Relaxed structures: HfZrO4

In HfZrO4, every Zr atom was replaced by Ti or Sn. Each began in the structure of HfZrO4, and the atoms and the lattice relaxed within its symmetry.

HfSnO4 (Pnc2), relaxed in PBE (VASP):
{"group": "Pnc2", "cell": {"a": 5.27, "b": 4.888, "c": 5.777}, "sites": [["Hf", "2a", 0, 0, 0.5692], ["O", "4c", 0.1699, 0.7214, 0.36], ["O", "4c", 0.3246, 0.2304, 0.6455], ["Sn", "2b", 0.5, 0, 0.9197]]}

HfTiO4 (Pc), held on the lattice of HfZrO4, relaxed in PBE (VASP):
{"group": "Pc", "cell": {"a": 5.105, "b": 5.075, "c": 5.295, "beta": 90.2}, "sites": [["Hf", "2a", 0.2072, 0.2525, 0.9449], ["O", "2a", 0.0181, 0.452, 0.6399], ["O", "2a", 0.3897, 0.0474, 0.6417], ["O", "2a", 0.5293, 0.4962, 0.8549], ["O", "2a", 0.8769, 0.0125, 0.8626], ["Ti", "2a", 0.7048, 0.2481, 0.5561]]}
